Relaxed structures: Sc2InN3

In Sc2InN3, every In atom was replaced by Al, Ga or Y. Each began in the structure of Sc2InN3, and the atoms and the lattice relaxed within its symmetry.

Sc2InN3 (P21/m), relaxed in r2SCAN (VASP):
{"group": "P2_1/m", "cell": {"a": 5.566, "b": 3.239, "c": 7.903, "beta": 90.42}, "sites": [["In", "2e", 0.0858, 0.25, 0.3301], ["N", "2e", 0.0897, 0.25, 0.8412], ["N", "2e", 0.2591, 0.75, 0.5026], ["N", "2e", 0.427, 0.25, 0.1637], ["Sc", "2e", 0.2512, 0.75, 0.9993], ["Sc", "2e", 0.4144, 0.25, 0.6673]]}

Sc2GaN3 (P21/m), relaxed in r2SCAN (VASP):
{"group": "P2_1/m", "cell": {"a": 5.421, "b": 3.13, "c": 7.656, "beta": 91.3}, "sites": [["Ga", "2e", 0.0857, 0.25, 0.335], ["N", "2e", 0.0769, 0.25, 0.8283], ["N", "2e", 0.2384, 0.75, 0.4929], ["N", "2e", 0.4215, 0.25, 0.1683], ["Sc", "2e", 0.2488, 0.75, 0.002], ["Sc", "2e", 0.4071, 0.25, 0.6634]]}

Sc2GaN3 (P21/m), relaxed in PBEsol (VASP):
{"group": "P2_1/m", "cell": {"a": 5.389, "b": 3.113, "c": 7.615, "beta": 91.51}, "sites": [["Ga", "2e", 0.0882, 0.25, 0.3334], ["N", "2e", 0.0771, 0.25, 0.8293], ["N", "2e", 0.2401, 0.75, 0.4923], ["N", "2e", 0.4233, 0.25, 0.1678], ["Sc", "2e", 0.2493, 0.75, 0.0012], ["Sc", "2e", 0.4054, 0.25, 0.663]]}

Sc2GaN3 (P21/m), held on the lattice of Sc2InN3, relaxed in r2SCAN (VASP):
{"group": "P2_1/m", "cell": {"a": 5.566, "b": 3.239, "c": 7.903, "beta": 90.42}, "sites": [["Ga", "2e", 0.0855, 0.25, 0.3388], ["N", "2e", 0.0803, 0.25, 0.8313], ["N", "2e", 0.2366, 0.75, 0.4953], ["N", "2e", 0.4214, 0.25, 0.1694], ["Sc", "2e", 0.2474, 0.75, 0.0048], ["Sc", "2e", 0.4065, 0.25, 0.6669]]}

Sc2GaN3 (P21/m), held on the lattice of Sc2InN3, relaxed in PBEsol (VASP):
{"group": "P2_1/m", "cell": {"a": 5.527, "b": 3.222, "c": 7.855, "beta": 90.49}, "sites": [["Ga", "2e", 0.0871, 0.25, 0.3372], ["N", "2e", 0.081, 0.25, 0.8323], ["N", "2e", 0.2385, 0.75, 0.495], ["N", "2e", 0.4227, 0.25, 0.1689], ["Sc", "2e", 0.2481, 0.75, 0.0035], ["Sc", "2e", 0.4059, 0.25, 0.6663]]}
